Relaxed structures: Ni3In

In Ni3In, one In atom in 6 was replaced by Ga or Sn. All runs used one cell of 24 atoms, in which the atoms and the lattice relaxed.

Ga substituting for In in Ni3In (P63/mmc), 1 in 6, spin-polarized, relaxed in PBEsol:
{"group": "R32", "cell": {"a": 9.046, "c": 12.452}, "sites": [["Ga", "3b", 0, 0, 0.5], ["In", "6c", 0, 0, 0.1646], ["In", "9d", 0, 0.3315, 0], ["Ni", "9d", 0, 0.8182, 0], ["Ni", "9e", 0, 0.513, 0.5], ["Ni", "18f", 0.0022, 0.8309, 0.336], ["Ni", "18f", 0.0072, 0.5115, 0.1662]]}

Ga substituting for In in Ni3In (P63/mmc), 1 in 6, spin-polarized, relaxed in HSE06 (doubtful):
{"group": "R32", "cell": {"a": 9.284, "c": 12.82}, "sites": [["Ga", "3a", 0, 0, 0], ["In", "6c", 0, 0, 0.3394], ["In", "9e", 0, 0.3335, 0.5], ["Ni", "9d", 0, 0.5068, 0], ["Ni", "9e", 0, 0.8052, 0.5], ["Ni", "18f", 0.0014, 0.84, 0.8369], ["Ni", "18f", 0.0043, 0.5132, 0.6656]]}

Sn substituting for In in Ni3In (P63/mmc), 1 in 6, spin-polarized, relaxed in PBEsol:
{"group": "R32", "cell": {"a": 9.111, "c": 12.498}, "sites": [["In", "6c", 0, 0, 0.166], ["In", "9d", 0, 0.3323, 0], ["Ni", "9d", 0, 0.822, 0], ["Ni", "9e", 0, 0.5105, 0.5], ["Ni", "18f", 0.0006, 0.825, 0.3337], ["Ni", "18f", 0.0009, 0.5097, 0.1664], ["Sn", "3b", 0, 0, 0.5]]}

Sn substituting for In in Ni3In (P63/mmc), 1 in 6, spin-polarized, relaxed in HSE06 (doubtful):
{"group": "R32", "cell": {"a": 9.295, "c": 12.896}, "sites": [["In", "6c", 0, 0, 0.3347], ["In", "9e", 0, 0.3337, 0.5], ["Ni", "9d", 0, 0.5012, 0], ["Ni", "9e", 0, 0.826, 0.5], ["Ni", "18f", 0.0005, 0.831, 0.1671], ["Ni", "18f", 0.0007, 0.5108, 0.6658], ["Sn", "3a", 0, 0, 0]]}
